Relaxed structures: Sn3Si11C2

The amount of P in Sn3Si11C2 was varied, by putting it in place of one Si atom (site 10 of 11) in cells of 64 and 16 atoms. In each cell the atoms and the lattice relaxed.

Sn3Si11C2 (P3m1), relaxed in HISS:
{"group": "P3m1", "cell": {"a": 3.782, "c": 25.284}, "sites": [["C", "1a", 0, 0, 0.6452], ["C", "1b", "1/3", "2/3", 0.7585], ["Si", "1a", 0, 0, 0.1369], ["Si", "1a", 0, 0, 0.229], ["Si", "1a", 0, 0, 0.4064], ["Si", "1a", 0, 0, 0.4998], ["Si", "1a", 0, 0, 0.8675], ["Si", "1b", "1/3", "2/3", 0.0131], ["Si", "1b", "1/3", "2/3", 0.1053], ["Si", "1b", "1/3", "2/3", 0.3748], ["Si", "1b", "1/3", "2/3", 0.5315], ["Si", "1b", "1/3", "2/3", 0.6246], ["Si", "1b", "1/3", "2/3", 0.8339], ["Sn", "1a", 0, 0, 0.7316], ["Sn", "1a", 0, 0, 0.9687], ["Sn", "1b", "1/3", "2/3", 0.2733]]}

P substituting for Si (site 10 of 11) in Sn3Si11C2 (P3m1), 2.27% P, relaxed in r2SCAN (doubtful: the cells may differ in a second way, such as a distortion that only some of them made, so their differences needn't come from the stated change):
{"group": "P3m1", "cell": {"a": 7.639, "c": 25.349}, "sites": [["C", "1b", "1/3", "2/3", 0.7563], ["C", "1c", "2/3", "1/3", 0.6448], ["C", "3d", 0.1483, 0.2967, 0.645], ["C", "3d", 0.3346, 0.1673, 0.7602], ["P", "1c", "2/3", "1/3", 0.8661], ["Si", "1b", "1/3", "2/3", 0.0144], ["Si", "1b", "1/3", "2/3", 0.1062], ["Si", "1b", "1/3", "2/3", 0.3748], ["Si", "1b", "1/3", "2/3", 0.5308], ["Si", "1b", "1/3", "2/3", 0.6249], ["Si", "1b", "1/3", "2/3", 0.8317], ["Si", "1c", "2/3", "1/3", 0.1363], ["Si", "1c", "2/3", "1/3", 0.2283], ["Si", "1c", "2/3", "1/3", 0.4083], ["Si", "1c", "2/3", "1/3", 0.5026], ["Si", "3d", 0.1659, 0.3319, 0.2286], ["Si", "3d", 0.1661, 0.3322, 0.1364], ["Si", "3d", 0.1666, 0.3332, 0.4997], ["Si", "3d", 0.1669, 0.3337, 0.4062], ["Si", "3d", 0.1689, 0.3377, 0.8674], ["Si", "3d", 0.3042, 0.1521, 0.625], ["Si", "3d", 0.3294, 0.1647, 0.8342], ["Si", "3d", 0.3303, 0.1651, 0.5319], ["Si", "3d", 0.3313, 0.1656, 0.0121], ["Si", "3d", 0.3341, 0.167, 0.1046], ["Si", "3d", 0.3346, 0.1673, 0.3758], ["Sn", "1b", "1/3", "2/3", 0.2728], ["Sn", "1c", "2/3", "1/3", 0.7309], ["Sn", "1c", "2/3", "1/3", 0.9684], ["Sn", "3d", 0.1644, 0.3288, 0.7314], ["Sn", "3d", 0.1684, 0.3367, 0.9685], ["Sn", "3d", 0.3343, 0.1672, 0.2737]]}

P substituting for Si (site 10 of 11) in Sn3Si11C2 (P3m1), 2.27% P, relaxed in PBEsol (doubtful: the cells may differ in a second way, such as a distortion that only some of them made, so their differences needn't come from the stated change):
{"group": "P3m1", "cell": {"a": 7.594, "c": 25.322}, "sites": [["C", "1b", "1/3", "2/3", 0.7556], ["C", "1c", "2/3", "1/3", 0.6446], ["C", "3d", 0.1524, 0.3048, 0.6449], ["C", "3d", 0.3344, 0.1672, 0.7593], ["P", "1c", "2/3", "1/3", 0.8645], ["Si", "1b", "1/3", "2/3", 0.0147], ["Si", "1b", "1/3", "2/3", 0.1064], ["Si", "1b", "1/3", "2/3", 0.3754], ["Si", "1b", "1/3", "2/3", 0.5321], ["Si", "1b", "1/3", "2/3", 0.6261], ["Si", "1b", "1/3", "2/3", 0.8309], ["Si", "1c", "2/3", "1/3", 0.1361], ["Si", "1c", "2/3", "1/3", 0.2281], ["Si", "1c", "2/3", "1/3", 0.4091], ["Si", "1c", "2/3", "1/3", 0.503], ["Si", "3d", 0.1657, 0.3315, 0.2284], ["Si", "3d", 0.1658, 0.3317, 0.1363], ["Si", "3d", 0.1667, 0.3335, 0.5005], ["Si", "3d", 0.167, 0.3339, 0.4072], ["Si", "3d", 0.169, 0.3379, 0.8664], ["Si", "3d", 0.3103, 0.1552, 0.6258], ["Si", "3d", 0.3295, 0.1647, 0.8334], ["Si", "3d", 0.3307, 0.1653, 0.5327], ["Si", "3d", 0.3317, 0.1659, 0.0119], ["Si", "3d", 0.3342, 0.1671, 0.1042], ["Si", "3d", 0.3345, 0.1672, 0.3765], ["Sn", "1b", "1/3", "2/3", 0.2735], ["Sn", "1c", "2/3", "1/3", 0.731], ["Sn", "1c", "2/3", "1/3", 0.9665], ["Sn", "3d", 0.1647, 0.3294, 0.7314], ["Sn", "3d", 0.1686, 0.3372, 0.9673], ["Sn", "3d", 0.3345, 0.1672, 0.2747]]}

P substituting for Si (site 10 of 11) in Sn3Si11C2 (P3m1), 2.27% P, relaxed in HSE06 (doubtful: the cells may differ in a second way, such as a distortion that only some of them made, so their differences needn't come from the stated change):
{"group": "P3m1", "cell": {"a": 7.62, "c": 25.294}, "sites": [["C", "1b", "1/3", "2/3", 0.7561], ["C", "1c", "2/3", "1/3", 0.6451], ["C", "3d", 0.1513, 0.3026, 0.6452], ["C", "3d", 0.3347, 0.1674, 0.7598], ["P", "1c", "2/3", "1/3", 0.8659], ["Si", "1b", "1/3", "2/3", 0.0144], ["Si", "1b", "1/3", "2/3", 0.1063], ["Si", "1b", "1/3", "2/3", 0.3747], ["Si", "1b", "1/3", "2/3", 0.5311], ["Si", "1b", "1/3", "2/3", 0.6254], ["Si", "1b", "1/3", "2/3", 0.8315], ["Si", "1c", "2/3", "1/3", 0.1363], ["Si", "1c", "2/3", "1/3", 0.2286], ["Si", "1c", "2/3", "1/3", 0.4082], ["Si", "1c", "2/3", "1/3", 0.5024], ["Si", "3d", 0.1659, 0.3318, 0.2288], ["Si", "3d", 0.166, 0.3321, 0.1364], ["Si", "3d", 0.1667, 0.3333, 0.4998], ["Si", "3d", 0.1669, 0.3338, 0.4063], ["Si", "3d", 0.1689, 0.3379, 0.8675], ["Si", "3d", 0.3079, 0.1539, 0.6252], ["Si", "3d", 0.3296, 0.1648, 0.8339], ["Si", "3d", 0.3306, 0.1653, 0.532], ["Si", "3d", 0.3315, 0.1657, 0.0119], ["Si", "3d", 0.3342, 0.1671, 0.1046], ["Si", "3d", 0.3345, 0.1672, 0.3756], ["Sn", "1b", "1/3", "2/3", 0.2726], ["Sn", "1c", "2/3", "1/3", 0.731], ["Sn", "1c", "2/3", "1/3", 0.9682], ["Sn", "3d", 0.1646, 0.3291, 0.7313], ["Sn", "3d", 0.1684, 0.3369, 0.9686], ["Sn", "3d", 0.3342, 0.1671, 0.2737]]}

P substituting for Si (site 10 of 11) in Sn3Si11C2 (P3m1), 2.27% P, relaxed in HISS (doubtful: the cells may differ in a second way, such as a distortion that only some of them made, so their differences needn't come from the stated change):
{"group": "P3m1", "cell": {"a": 7.586, "c": 25.185}, "sites": [["C", "1b", "1/3", "2/3", 0.7564], ["C", "1c", "2/3", "1/3", 0.6459], ["C", "3d", 0.1529, 0.3058, 0.6456], ["C", "3d", 0.3344, 0.1672, 0.7599], ["P", "1c", "2/3", "1/3", 0.8661], ["Si", "1b", "1/3", "2/3", 0.0139], ["Si", "1b", "1/3", "2/3", 0.1061], ["Si", "1b", "1/3", "2/3", 0.3745], ["Si", "1b", "1/3", "2/3", 0.5313], ["Si", "1b", "1/3", "2/3", 0.6255], ["Si", "1b", "1/3", "2/3", 0.8318], ["Si", "1c", "2/3", "1/3", 0.1364], ["Si", "1c", "2/3", "1/3", 0.2289], ["Si", "1c", "2/3", "1/3", 0.4077], ["Si", "1c", "2/3", "1/3", 0.502], ["Si", "3d", 0.166, 0.332, 0.2289], ["Si", "3d", 0.1661, 0.3322, 0.1363], ["Si", "3d", 0.1667, 0.3334, 0.4998], ["Si", "3d", 0.1668, 0.3337, 0.4061], ["Si", "3d", 0.1688, 0.3376, 0.8677], ["Si", "3d", 0.3104, 0.1552, 0.6252], ["Si", "3d", 0.3296, 0.1648, 0.8341], ["Si", "3d", 0.331, 0.1655, 0.532], ["Si", "3d", 0.3317, 0.1658, 0.0116], ["Si", "3d", 0.3342, 0.1671, 0.3752], ["Si", "3d", 0.3343, 0.1672, 0.1045], ["Sn", "1b", "1/3", "2/3", 0.2724], ["Sn", "1c", "2/3", "1/3", 0.7315], ["Sn", "1c", "2/3", "1/3", 0.9681], ["Sn", "3d", 0.1648, 0.3295, 0.7315], ["Sn", "3d", 0.1683, 0.3366, 0.9687], ["Sn", "3d", 0.334, 0.167, 0.2733]]}

P substituting for Si (site 10 of 11) in Sn3Si11C2 (P3m1), 9.09% P, relaxed in r2SCAN:
16
Lattice="1.9134 3.3141 0 -3.8268 0 0 0 0 25.0577" pbc="T T T"
Si -1.913 1.105 0.222
Si -1.913 1.105 2.567
Si 0 0 3.353
Si 0 0 5.691
Sn -1.913 1.105 6.817
Si -1.913 1.105 9.406
Si 0 0 10.194
Si 0 0 12.569
Si -1.913 1.105 13.36
Si -1.913 1.105 15.731
C 0 0 16.238
Sn 0 0 18.442
C -1.913 1.105 19.095
Si -1.913 1.105 20.936
P 0 0 21.65
Sn 0 0 24.19

P substituting for Si (site 10 of 11) in Sn3Si11C2 (P3m1), 9.09% P, relaxed in PBEsol:
16
Lattice="1.9024 3.295 0 -3.8047 0 0 0 0 25.0448" pbc="T T T"
Si -1.902 1.098 0.223
Si -1.902 1.098 2.557
Si 0 0 3.344
Si 0 0 5.675
Sn -1.902 1.098 6.842
Si -1.902 1.098 9.424
Si 0 0 10.216
Si 0 0 12.583
Si -1.902 1.098 13.376
Si -1.902 1.098 15.742
C 0 0 16.225
Sn 0 0 18.425
C -1.902 1.098 19.061
Si -1.902 1.098 20.904
P 0 0 21.614
Sn 0 0 24.15

P substituting for Si (site 10 of 11) in Sn3Si11C2 (P3m1), 9.09% P, relaxed in HSE06:
16
Lattice="1.9103 3.3087 0 -3.8206 0 0 0 0 24.9644" pbc="T T T"
Si -1.91 1.103 0.203
Si -1.91 1.103 2.548
Si 0 0 3.334
Si 0 0 5.672
Sn -1.91 1.103 6.788
Si -1.91 1.103 9.372
Si 0 0 10.16
Si 0 0 12.531
Si -1.91 1.103 13.321
Si -1.91 1.103 15.69
C 0 0 16.194
Sn 0 0 18.389
C -1.91 1.103 19.016
Si -1.91 1.103 20.855
P 0 0 21.56
Sn 0 0 24.083

P substituting for Si (site 10 of 11) in Sn3Si11C2 (P3m1), 9.09% P, relaxed in HISS:
16
Lattice="1.9021 3.2945 0 -3.8041 0 0 0 0 24.8456" pbc="T T T"
Si -1.902 1.098 0.193
Si -1.902 1.098 2.532
Si 0 0 3.318
Si 0 0 5.65
Sn -1.902 1.098 6.746
Si -1.902 1.098 9.317
Si 0 0 10.105
Si 0 0 12.468
Si -1.902 1.098 13.259
Si -1.902 1.098 15.616
C 0 0 16.131
Sn 0 0 18.312
C -1.902 1.098 18.929
Si -1.902 1.098 20.76
P 0 0 21.461
Sn 0 0 23.966
